Relaxed structures: CdO

In CdO, every Cd atom was replaced by Zn or Hg. Each began in the structure of CdO, and the atoms and the lattice relaxed within its symmetry.

CdO (Pm-3n), relaxed in r2SCAN (our DFT code):
{"group": "Pm-3n", "cell": {"a": 6.216}, "sites": [["Cd", "6c", 0, 0.5, 0.25], ["O", "6d", 0, 0.25, 0.5]]}

CdO (Pm-3n), relaxed in PBEsol (our DFT code):
{"group": "Pm-3n", "cell": {"a": 6.193}, "sites": [["Cd", "6c", 0, 0.5, 0.25], ["O", "6d", 0, 0.25, 0.5]]}

CdO (Pm-3n), relaxed in AM05 (VASP):
{"group": "Pm-3n", "cell": {"a": 6.234}, "sites": [["Cd", "6c", 0, 0.5, 0.25], ["O", "6d", 0, 0.25, 0.5]]}

CdO (Pm-3n), relaxed in r2SCAN+D3(BJ)-ATM (our DFT code):
{"group": "Pm-3n", "cell": {"a": 6.201}, "sites": [["Cd", "6c", 0, 0.5, 0.25], ["O", "6d", 0, 0.25, 0.5]]}

CdO (Pm-3n), relaxed in LDA (SIESTA):
{"group": "Pm-3n", "cell": {"a": 6.15}, "sites": [["Cd", "6c", 0, 0.5, 0.25], ["O", "6d", 0, 0.25, 0.5]]}

ZnO (Pm-3n), relaxed in r2SCAN (our DFT code):
{"group": "Pm-3n", "cell": {"a": 5.58}, "sites": [["O", "6d", 0, 0.25, 0.5], ["Zn", "6c", 0, 0.5, 0.25]]}

ZnO (Pm-3n), relaxed in PBEsol (our DFT code):
{"group": "Pm-3n", "cell": {"a": 5.577}, "sites": [["O", "6d", 0, 0.25, 0.5], ["Zn", "6c", 0, 0.5, 0.25]]}

ZnO (Pm-3n), relaxed in AM05 (VASP):
{"group": "Pm-3n", "cell": {"a": 5.601}, "sites": [["O", "6d", 0, 0.25, 0.5], ["Zn", "6c", 0, 0.5, 0.25]]}

ZnO (Pm-3n), relaxed in r2SCAN+D3(BJ)-ATM (our DFT code):
{"group": "Pm-3n", "cell": {"a": 5.57}, "sites": [["O", "6d", 0, 0.25, 0.5], ["Zn", "6c", 0, 0.5, 0.25]]}

ZnO (Pm-3n), relaxed in LDA (SIESTA):
{"group": "Pm-3n", "cell": {"a": 5.535}, "sites": [["O", "6d", 0, 0.25, 0.5], ["Zn", "6c", 0, 0.5, 0.25]]}

HgO (Pm-3n), unstable to distortion according to a learned potential, relaxed in r2SCAN (our DFT code):
{"group": "Pm-3n", "cell": {"a": 6.391}, "sites": [["Hg", "6c", 0, 0.5, 0.25], ["O", "6d", 0, 0.25, 0.5]]}

HgO (Pm-3n), unstable to distortion according to a learned potential, relaxed in PBEsol (our DFT code):
{"group": "Pm-3n", "cell": {"a": 6.368}, "sites": [["Hg", "6c", 0, 0.5, 0.25], ["O", "6d", 0, 0.25, 0.5]]}

HgO (Pm-3n), unstable to distortion according to a learned potential, relaxed in AM05 (VASP):
{"group": "Pm-3n", "cell": {"a": 6.407}, "sites": [["Hg", "6c", 0, 0.5, 0.25], ["O", "6d", 0, 0.25, 0.5]]}

HgO (Pm-3n), unstable to distortion according to a learned potential, relaxed in r2SCAN+D3(BJ)-ATM (our DFT code):
{"group": "Pm-3n", "cell": {"a": 6.375}, "sites": [["Hg", "6c", 0, 0.5, 0.25], ["O", "6d", 0, 0.25, 0.5]]}

HgO (Pm-3n), unstable to distortion according to a learned potential, relaxed in LDA (SIESTA):
{"group": "Pm-3n", "cell": {"a": 6.298}, "sites": [["Hg", "6c", 0, 0.5, 0.25], ["O", "6d", 0, 0.25, 0.5]]}

HgO (Pm-3n), held on the lattice of CdO, relaxed in r2SCAN (our DFT code):
{"group": "Pm-3n", "cell": {"a": 6.216}, "sites": [["Hg", "6c", 0, 0.5, 0.25], ["O", "6d", 0, 0.25, 0.5]]}

HgO (Pm-3n), held on the lattice of CdO, relaxed in PBEsol (our DFT code):
{"group": "Pm-3n", "cell": {"a": 6.193}, "sites": [["Hg", "6c", 0, 0.5, 0.25], ["O", "6d", 0, 0.25, 0.5]]}

HgO (Pm-3n), held on the lattice of CdO, relaxed in AM05 (VASP):
{"group": "Pm-3n", "cell": {"a": 6.234}, "sites": [["Hg", "6c", 0, 0.5, 0.25], ["O", "6d", 0, 0.25, 0.5]]}

HgO (Pm-3n), held on the lattice of CdO, relaxed in r2SCAN+D3(BJ)-ATM (our DFT code):
{"group": "Pm-3n", "cell": {"a": 6.201}, "sites": [["Hg", "6c", 0, 0.5, 0.25], ["O", "6d", 0, 0.25, 0.5]]}

HgO (Pm-3n), held on the lattice of CdO, relaxed in LDA (SIESTA):
{"group": "Pm-3n", "cell": {"a": 6.15}, "sites": [["Hg", "6c", 0, 0.5, 0.25], ["O", "6d", 0, 0.25, 0.5]]}
